Relaxed structures: Pb2HfTiO6

In Pb2HfTiO6, every Ti atom was replaced by Zr, Nb or Sn. Each began in the structure of Pb2HfTiO6, and the atoms and the lattice relaxed within its symmetry.

Pb2HfTiO6 (Fm-3m), unstable to distortion according to a learned potential, relaxed in SCAN (VASP):
{"group": "Fm-3m", "cell": {"a": 8.016}, "sites": [["Hf", "4b", 0, 0, 0.5], ["O", "24e", 0, 0, 0.2442], ["Pb", "8c", 0.25, 0.25, 0.25], ["Ti", "4a", 0, 0, 0]]}

Pb2HfZrO6 (Fm-3m), unstable to distortion according to a learned potential, relaxed in SCAN (VASP):
{"group": "Fm-3m", "cell": {"a": 8.246}, "sites": [["Hf", "4b", 0, 0, 0.5], ["O", "24e", 0, 0, 0.2516], ["Pb", "8c", 0.25, 0.25, 0.25], ["Zr", "4a", 0, 0, 0]]}

Pb2HfNbO6 (Fm-3m), unstable to distortion according to a learned potential, relaxed in SCAN (VASP):
{"group": "Fm-3m", "cell": {"a": 8.175}, "sites": [["Hf", "4b", 0, 0, 0.5], ["Nb", "4a", 0, 0, 0], ["O", "24e", 0, 0, 0.2481], ["Pb", "8c", 0.25, 0.25, 0.25]]}

Pb2HfSnO6 (Fm-3m), unstable to distortion according to a learned potential, relaxed in SCAN (VASP):
{"group": "Fm-3m", "cell": {"a": 8.159}, "sites": [["Hf", "4b", 0, 0, 0.5], ["O", "24e", 0, 0, 0.2496], ["Pb", "8c", 0.25, 0.25, 0.25], ["Sn", "4a", 0, 0, 0]]}

Pb2HfZrO6 (Fm-3m), held on the lattice of Pb2HfTiO6, relaxed in PBEsol (GPAW):
{"group": "Fm-3m", "cell": {"a": 8.041}, "sites": [["Hf", "4b", 0, 0, 0.5], ["O", "24e", 0, 0, 0.25], ["Pb", "8c", 0.25, 0.25, 0.25], ["Zr", "4a", 0, 0, 0]]}

Pb2HfZrO6 (Fm-3m), held on the lattice of Pb2HfTiO6, relaxed in SCAN (VASP):
{"group": "Fm-3m", "cell": {"a": 8.017}, "sites": [["Hf", "4b", 0, 0, 0.5], ["O", "24e", 0, 0, 0.2515], ["Pb", "8c", 0.25, 0.25, 0.25], ["Zr", "4a", 0, 0, 0]]}
